Orthorhombic Y2CoO4 from first principles

The starting structure is that of La2NiO4 (Cmce), with Ni replaced by Co, and La replaced by Y.

VASP relaxed the atoms and the lattice in PBE+U, with PBE PAW potentials (O, Co, Y_sv), a 520 eV cutoff, Gaussian smearing of 0.05 eV, U = 3.32 eV on Co d and 4×4×2 k-points along the computed cell's own vectors. r2SCAN was run once at that geometry, with no U, from the same starting spins. The spins are collinear and spin–orbit coupling is left out, so no moment has an orbital part. An atom's moment is the part within a sphere round it, so the atoms' moments needn't add up to the cell's. In a test, such moments on V to Ni lay typically 0.2 to 0.4 μB from measured ordered moments. In a test, a search of spin orders like the one below ended with antiparallel spins for three in four known antiferromagnets, and with parallel ones for seven in eight ferromagnets.

Computing times, on virtual CPUs of a shared Intel Xeon server
Method | k-points | Work | Runs | Total CPU time
PBE+U (VASP) | 4×4×2 | 1 cell of 28 atoms, relaxed | 10 | 8.1 h
r2SCAN (VASP) | 4×4×2 | 1 cell of 28 atoms, fixed geometry | 1 | 2 h
A total includes any relaxation, mostly from another method's geometry, and further runs for band edges, spin states, other properties or references, whose cells and meshes can differ.

A machine-learned potential finds that the relaxed structure, once disturbed, distorts and gains about 92 meV per atom or more. The PBE+U formation energy is against the pure elements, each relaxed by the same method but with no U on Co. It includes the fitted corrections of Wang et al. (2021) that the Materials Project uses: −0.687 eV for each O and −1.638 eV for each Co. In a test on known compounds, such values lay typically 0.05 eV per atom from measured enthalpies, and over 0.18 in one case of ten. It doesn't show whether the crystal is stable against other compounds.

Net spin moment of the 28-atom cell: PBE+U gives 0.00 μB, r2SCAN gives 0.00 μB
Formation energy: PBE+U gives −3.091 eV/atom
Volume: PBE+U gives 12.59 Å³ per atom

In PBE+U the state given has antiparallel spins that cancel, and a gap at the computed k-points. Its spins started with sizes of 4 μB on Co. The cell was doubled to hold this order. The crystal was first relaxed from a start with parallel spins, and two other patterns of signs were then tried at that geometry. The lower lay 63 meV per atom of Co below the first state, so it was relaxed in its turn and is the one given. The first had parallel spins, with a net moment of 12.00 μB for this cell. An order that wasn't tried may lie lower. The relaxation kept the symmetry of the atoms and their starting spins. Any distortions of under 0.02 Å were then averaged out.

The crystal is orthorhombic (Cmce). Its 28-atom cell in extended XYZ format, in Å:
28
Lattice="5.3118 0 0 0 0 5.6609 0 -11.7236 0" pbc="T T T"
O 1.328 -11.309 1.415
O 1.328 -0.414 4.246
O 3.984 -0.414 4.246
O 3.984 -11.309 1.415
O 2.656 -8.035 0.576
O 2.656 -2.173 2.255
O 2.656 -3.689 5.085
O 2.656 -9.551 3.406
O 3.984 -5.448 1.415
O 3.984 -6.276 4.246
O 1.328 -6.276 4.246
O 1.328 -5.448 1.415
O 0 -2.173 0.576
O 0 -8.035 2.255
O 0 -9.551 5.085
O 0 -3.689 3.406
Co 0 0 0
Co 2.656 0 2.83
Co 2.656 -5.862 0
Co 0 -5.862 2.83
Y 2.656 -10.073 5.575
Y 2.656 -4.211 2.917
Y 2.656 -1.65 0.086
Y 2.656 -7.512 2.744
Y 0 -4.211 5.575
Y 0 -10.073 2.917
Y 0 -7.512 0.086
Y 0 -1.65 2.744

Spin moments in μB, in the same order of atoms:
PBE+U: 0.00 0.00 0.00 0.00 −0.03 −0.03 −0.03 −0.03 0.00 0.00 0.00 0.00 0.03 0.03 0.03 0.03 2.61 −2.61 −2.61 2.61 −0.02 −0.02 −0.02 −0.02 0.02 0.02 0.02 0.02
r2SCAN: 0.00 0.00 0.00 0.00 −0.04 −0.04 −0.04 −0.04 0.00 0.00 0.00 0.00 0.04 0.04 0.04 0.04 2.54 −2.54 −2.54 2.54 −0.02 −0.02 −0.02 −0.02 0.02 0.02 0.02 0.02